Relaxed structures: HfZrNbN3

One point defect at a time was put into HfZrNbN3: Nb vacancy; Nb-on-Hf antisite. The perfect cell has 30 atoms. Its lattice was held, and the atoms relaxed.

A neutral Nb vacancy in HfZrNbN3 (I4mm), 30-atom cell, relaxed in r2SCAN (VASP):
{"group": "I4", "cell": {"a": 7.107, "c": 13.64}, "sites": [["Hf", "2a", 0, 0, 0.2953], ["Hf", "8c", 0.0979, 0.7038, 0.7926], ["N", "2a", 0, 0, 0.1386], ["N", "2a", 0, 0, 0.4556], ["N", "2a", 0, 0, 0.8063], ["N", "8c", 0.0927, 0.6898, 0.6371], ["N", "8c", 0.0985, 0.6986, 0.9614], ["N", "8c", 0.1001, 0.7002, 0.3002], ["Nb", "8c", 0.1135, 0.7064, 0.1306], ["Zr", "2a", 0, 0, 0.9755], ["Zr", "8c", 0.0999, 0.7032, 0.4777]]}

A neutral Nb vacancy in HfZrNbN3 (I4mm), 30-atom cell, relaxed in PBEsol (VASP):
{"group": "I4", "cell": {"a": 7.07, "c": 13.481}, "sites": [["Hf", "2a", 0, 0, 0.6947], ["Hf", "8c", 0.0977, 0.704, 0.1935], ["N", "2a", 0, 0, 0.2054], ["N", "2a", 0, 0, 0.5367], ["N", "2a", 0, 0, 0.8573], ["N", "8c", 0.0937, 0.6908, 0.0362], ["N", "8c", 0.0988, 0.6996, 0.363], ["N", "8c", 0.0995, 0.7004, 0.7002], ["Nb", "8c", 0.1122, 0.7051, 0.5315], ["Zr", "2a", 0, 0, 0.3745], ["Zr", "8c", 0.0986, 0.7034, 0.8758]]}

A neutral Nb-on-Hf antisite in HfZrNbN3 (I4mm), 30-atom cell, relaxed in r2SCAN (VASP):
{"group": "I4", "cell": {"a": 7.107, "c": 13.64}, "sites": [["Hf", "8c", 0.1107, 0.6961, 0.796], ["N", "2a", 0, 0, 0.1322], ["N", "2a", 0, 0, 0.4593], ["N", "2a", 0, 0, 0.8005], ["N", "8c", 0.1006, 0.7011, 0.9608], ["N", "8c", 0.1019, 0.6925, 0.3015], ["N", "8c", 0.1053, 0.7057, 0.6389], ["Nb", "2a", 0, 0, 0.2874], ["Nb", "2a", 0, 0, 0.6295], ["Nb", "8c", 0.0962, 0.6925, 0.1315], ["Zr", "2a", 0, 0, 0.9742], ["Zr", "8c", 0.0992, 0.7007, 0.4756]]}

A neutral Nb-on-Hf antisite in HfZrNbN3 (I4mm), 30-atom cell, relaxed in PBEsol (VASP):
{"group": "I4", "cell": {"a": 7.07, "c": 13.481}, "sites": [["Hf", "8c", 0.1077, 0.6969, 0.1964], ["N", "2a", 0, 0, 0.2001], ["N", "2a", 0, 0, 0.5335], ["N", "2a", 0, 0, 0.8622], ["N", "8c", 0.0993, 0.6988, 0.0364], ["N", "8c", 0.0998, 0.6997, 0.3635], ["N", "8c", 0.1017, 0.6953, 0.7005], ["Nb", "2a", 0, 0, 0.0318], ["Nb", "2a", 0, 0, 0.6932], ["Nb", "8c", 0.1013, 0.7007, 0.5325], ["Zr", "2a", 0, 0, 0.3712], ["Zr", "8c", 0.1004, 0.7009, 0.8726]]}
